Crystal record: MoRu3Al2 (P4/mmm)

This crystal was modelled from MoRu3Si2 (P4/mmm) by replacing Si by Al.

Our DFT code relaxed the cell in r2SCAN, with our DFT code's soft PAW datasets, plane waves to 500 eV, Gaussian smearing of 0.1 eV. A copy was also relaxed with the hybrid HSE06 (our DFT code), PBEsol (our DFT code) and the machine-learned potential PET-OMAD-S.

Computing times, on virtual CPUs of a shared AMD EPYC server
Method | k-points | One run
r2SCAN (our DFT code) | 13×13×4 | 36 s on 1 CPU
r2SCAN (VASP) | 13×13×4 | not given
PBEsol (our DFT code) | 13×13×4 | 24 s on 1 CPU
rSCAN (VASP) | 13×13×4 | not given
HSE06 (our DFT code) | 11×11×3 | 31 s on 4 CPUs
HSE12s (our DFT code) | 11×11×3 | 28 s on 4 CPUs
PET-OMAD-S | n/a | under 1 s on 1 CPU
One run is the wall time to compute the 6-atom cell from scratch, at fixed geometry with those k-points, plus any analysis of its bands, orbitals and charges, which differs between methods.

HSE06 tends to make a metal's bands too wide and its moments too large, so a GGA is often nearer to measurement. The density of states is a broadened average over interpolated bands, and can be 20% or more from the value at the Fermi level itself.

{"space_group": "P4/mmm (No. 123)", "abc_angstrom": [3.002, 3.002, 9.152], "angles": [90, 90, 90], "sites": [["Al", "2g", 0, 0, 0.3439], ["Mo", "1a", 0, 0, 0], ["Ru", "1d", 0.5, 0.5, 0.5], ["Ru", "2h", 0.5, 0.5, 0.1717]]}

At 0 K, r2SCAN finds no imaginary vibration at the zone centre.

Formation energy (eV/atom): r2SCAN gives −0.518, HSE06 gives −0.622, PBEsol gives −0.451, PET-OMAD-S gives −0.459
Volume per atom (Å³): r2SCAN gives 13.75, HSE06 gives 13.60, PBEsol gives 13.60, PET-OMAD-S gives 13.57
Bulk modulus (GPa): HSE06 gives 246, PBEsol gives 243, PET-OMAD-S gives 230
Density of states at E_F (states/eV per atom): r2SCAN gives 0.61, HSE06 gives 0.36, PBEsol gives 0.65
Shear modulus (GPa): HSE06 gives 115, PBEsol gives 110, PET-OMAD-S gives 109
Debye temperature from elasticity (K): HSE06 gives 491, PBEsol gives 481, PET-OMAD-S gives 478
Highest phonon at Γ (cm⁻¹): r2SCAN gives 353, PBEsol gives 350, PET-OMAD-S gives 366

It has no band gap in r2SCAN, and the states at the Fermi level are mainly Ru d and Mo d. It has none in HSE06 or HSE12s either.